Orthorhombic Ba2Sr2MoRuO8 from first principles

This crystal was modelled from BaSrRuO4 (I4mm; itself made from Sr2RuO4 by substitution) by replacing 50% of the Ru by Mo in an ordered pattern.

How was it computed?
The geometry is from PBE (420 eV cutoff) under symmetry constraints. Single-point runs followed with the hybrid HSE06. Values from the machine-learned potential MACE-MPA-0 follow a separate relaxation.

Computing times, on virtual CPUs of a shared Intel Xeon (Granite Rapids) server
Method | k-points | One run
PBE | 6×6×6 | 84 s on 1 CPU
r2SCAN | 6×6×6 | 90 s on 2 CPUs
HSE06 | 3×3×3 | 4.4 min on 2 CPUs
MACE-MPA-0 | n/a | under 1 s on 1 CPU
One run is the wall time to compute the 14-atom cell from scratch, at fixed geometry with those k-points, plus any analysis of its bands, orbitals and charges, which differs between methods.

The HSE06 k-mesh misses a band edge, which was reached by a step of 0.55 eV along the PBE bands.

Where are the atoms?
{"space_group": "Amm2 (No. 38)", "abc_angstrom": [5.594, 5.598, 13.283], "angles": [90, 90, 90], "sites": [["O", "2b", 0.5, 0, 0.3411], ["O", "2a", 0, 0, 0.8449], ["O", "2a", 0, 0, 0.154], ["O", "2b", 0.5, 0, 0.6667], ["O", "8f", 0.2434, 0.2555, 0.4963], ["Sr", "2a", 0, 0, 0.3576], ["Sr", "2b", 0.5, 0, 0.8543], ["Mo", "2a", 0, 0, 0.9977], ["Ru", "2b", 0.5, 0, 0.4997], ["Ba", "2b", 0.5, 0, 0.1503], ["Ba", "2a", 0, 0, 0.6482]]}

What is known of its stability?
At 0 K, PBE finds no imaginary vibration at the zone centre. Its PBE energy of mixing from BaSrRuO4 and BaSrMoO4 in the I4mm structure is −70 meV/atom.

What does the calculation predict?
Property | Method and value
Band gap (eV) | PBE gives 0.18, HSE06 gives 0.84
Formation energy (eV/atom) | PBE gives −2.320
Volume per atom (Å³) | PBE gives 14.86, MACE-MPA-0 gives 15.29
Bulk modulus (GPa) | PBE gives 120, MACE-MPA-0 gives 99